Computed properties of PbWS4 (I41/a)

PbWS4 was derived from PbWO4 (P-1) by replacing O by S.

We optimised the atoms and lattice with plane-wave PBEsol in our DFT code, keeping the symmetry. For comparison we relaxed it with the machine-learned potential PET-OMAD-S.

Computing times, on virtual CPUs of a shared Intel Xeon (Granite Rapids) server
Method | k-points | One run
PBEsol (our DFT code) | 4×4×4 | 41 s on 1 CPU
PET-OMAD-S | n/a | under 1 s on 1 CPU
One run is the wall time to compute the 12-atom cell from scratch, at fixed geometry with those k-points, plus any analysis of its bands, orbitals and charges, which differs between methods.

Spin-orbit coupling is left out of the properties listed below, though the crystal holds Pb and W. The formation energy's elemental references include the S8 molecule.

Property | PBEsol | PET-OMAD-S
Band gap (eV) | 0.72 | n/a
Formation energy (eV/atom) | −0.389 | n/a
Volume per atom (Å³) | 24.51 | 24.54
Bulk modulus (GPa) | 41 | 41
Harmonic-mean electron mass (m_e) | 2.008 | n/a
Shear modulus (GPa) | 12 | 12
Debye temperature from elasticity (K) | 162 | 167
Highest TO phonon at Γ (cm⁻¹) | 468 | 462

In PBEsol the gap is indirect; the valence edge is mainly S p. Local-orbital PBE in the program CP2K disagrees on the volume per atom, giving 26.93 Å³.

At 0 K, PBEsol finds no imaginary vibration at the zone centre.

{"space_group": "I41/a (No. 88, origin choice 1)", "abc_angstrom": [6.16, 6.16, 15.506], "angles": [90, 90, 90], "sites": [["S", "16f", 0.2649, 0.1334, 0.0787], ["W", "4a", 0, 0, 0], ["Pb", "4b", 0, 0, 0.5]]}

Pb has 8 S at 2.95 to 3.13 Å; W has 4 S at 2.20 Å.